Crystal record: Ca5MgTe4S2 (C2/m)

This crystal was modelled from Ca5MgS6 (C2/m) by replacing 66.7% of the S by Te in an ordered pattern.

Method
r2SCAN: meta-GGA DFT (VASP), gave the structure
HSE06: hybrid DFT (VASP), at the r2SCAN geometry
PBEsol: plane-wave DFT (VASP), relaxed for itself

Computing times, on virtual CPUs of a shared Intel Xeon server
Method | k-points | One run
r2SCAN (VASP) | 4×4×4 | not given
r2SCAN (GPAW) | 4×4×4 | 19 min on 8 CPUs
PBEsol (VASP) | 4×4×4 | not given
r2SCAN+D3(BJ) (VASP) | 4×4×4 | not given
PBE0 (VASP) | 3×3×2 | not given
HSE06 (VASP) | 3×3×3 | not given
One run is the wall time to compute the 12-atom cell from scratch, at fixed geometry with those k-points, plus any analysis of its bands, orbitals and charges, which differs between methods. Semilocal runs correct the energies, forces and stresses of HSE06 (VASP) for a coarse k-mesh, and a single run's time leaves them out.

A machine-learned potential finds that this structure, once disturbed, distorts and gains at least 9 meV per atom. Spin-orbit coupling is left out of the properties listed below, though the crystal holds Te. The formation energy's elemental references include the S8 molecule. The HSE06 k-mesh is coarse, which can put its gap about 0.05 eV off.

Properties
Property | Method and value
Band gap (eV) | r2SCAN gives 2.12, HSE06 gives 2.54, PBEsol gives 1.49
Formation energy (eV/atom) | r2SCAN gives −1.882, PBEsol gives −1.641
Volume per atom (Å³) | r2SCAN gives 28.60, PBEsol gives 27.55
Harmonic-mean hole mass (m_e) | r2SCAN gives 0.39, HSE06 gives 0.37, PBEsol gives 0.33

In r2SCAN the gap is indirect; the valence edge is mainly Te p; the conduction edge is mainly Ca d. PBE0 typically makes a semiconductor's gap 0.5 eV too wide. The hybrid PBE0 in the program VASP disagrees on the band gap, giving 3.20 eV.

Stability
At 0 K, the machine-learned potential SevenNet-l3i5 finds it unstable, with imaginary vibration at the zone centre (down to 118i cm⁻¹).

Structure
The crystal is monoclinic (C2/m). Its primitive cell in fractional coordinates:
a, b, c = 7.49, 7.49, 7.546 Å; α, β, γ = 100.53°, 100.53°, 119.55°
Mg 0.5 0.5 0.5
S 0.2478 0.2478 0.7547
S 0.7522 0.7522 0.2453
Te 0.902 0.5733 0.7393
Te 0.098 0.4267 0.2607
Te 0.4267 0.098 0.2607
Te 0.5733 0.902 0.7393
Ca 0 0 0
Ca 0.6501 0.3499 0
Ca 0.3499 0.6501 0
Ca 0.8532 0.1468 0.5
Ca 0.1468 0.8532 0.5